Computed properties of Au2Cu2In (C2/m)

The starting structure is a calculated one from the Alexandria database (agm005824445).

The geometry is from r2SCAN (our DFT code, 500 eV cutoff) under symmetry constraints. Values from the hybrid HSE06 (our DFT code) follow a separate relaxation.

Computing times, on virtual CPUs of a shared AMD EPYC server
Method | k-points | One run
r2SCAN (our DFT code) | 11×11×8 | 1.9 min on 1 CPU
r2SCAN+SOC (our DFT code) | 11×11×8 | 2.1 min on 2 CPUs
rMS-RPBEl (VASP) | 11×11×8 | not given
HSE06 (our DFT code) | 9×9×7 | 81 s on 6 CPUs
One run is the wall time to compute the 5-atom cell from scratch, at fixed geometry with those k-points, plus any analysis of its bands, orbitals and charges, which differs between methods.

The plasma energy is the unscreened one, from the bands' slopes on the Fermi surface, which was sampled on a fine grid of its own, and not on the k-mesh. It is not the plasmon's energy, which is shifted by transitions between bands. Among metals that have been measured, Drude fits to optical data mostly come within 10% of such values for simple and noble metals. They are up to about 40% lower for transition metals and their compounds, and lower still for strongly correlated ones. The mean over directions is a root mean square. Spin-orbit coupling can matter with Au: in tests on metals with 5d elements, it lowered the plasma energy by 5% typically and 17% at most. The resistivity is only the part that phonons cause in a perfect, ordered crystal, by the Boltzmann equation with harmonic phonons and no thermal expansion. In tests, half of 74 compounds measured 1.1 to 2 times r2SCAN's value, or 1.2 to 2.1 times PBEsol's, in part from their defects. A quarter measured more, carbides often several times as much, and a few about a third less than was computed. Spin-orbit coupling is left out, and can matter with Au: in tests with Ta, W, Re, Ir and Pt, leaving it out put the resistivity 4 to 36% low. The mean over directions is the inverse of the mean conductivity, and is near a polycrystal's value. HSE06 tends to make a metal's bands too wide and its moments too large, so a GGA is often nearer to measurement.

Monoclinic, C2/m (No. 12), with a = 8.656 Å, b = 4.104 Å, c = 6.037 Å, β = 132.2°
Cu 4i (0.411, 0, 0.223)
In 2a (0, 0, 0)
Au 4i (0.208, 0, 0.631)

At 0 K, r2SCAN finds no imaginary vibration in a supercell of 160 atoms.

Method | Formation energy (eV/atom) | Volume per atom (Å³) | Resistivity from phonons at 300 K (mean over directions), in μΩ cm | Drude plasma energy (mean over directions), in eV
r2SCAN | −0.075 | 15.88 | 7.93 | 8.24
HSE06 | −0.123 | 16.13 | n/a | n/a

It has no band gap in r2SCAN. It has none in HSE06 either. With a finer grid through the Fermi surface, r2SCAN gives a Drude plasma energy (mean over directions) of 8.41 eV.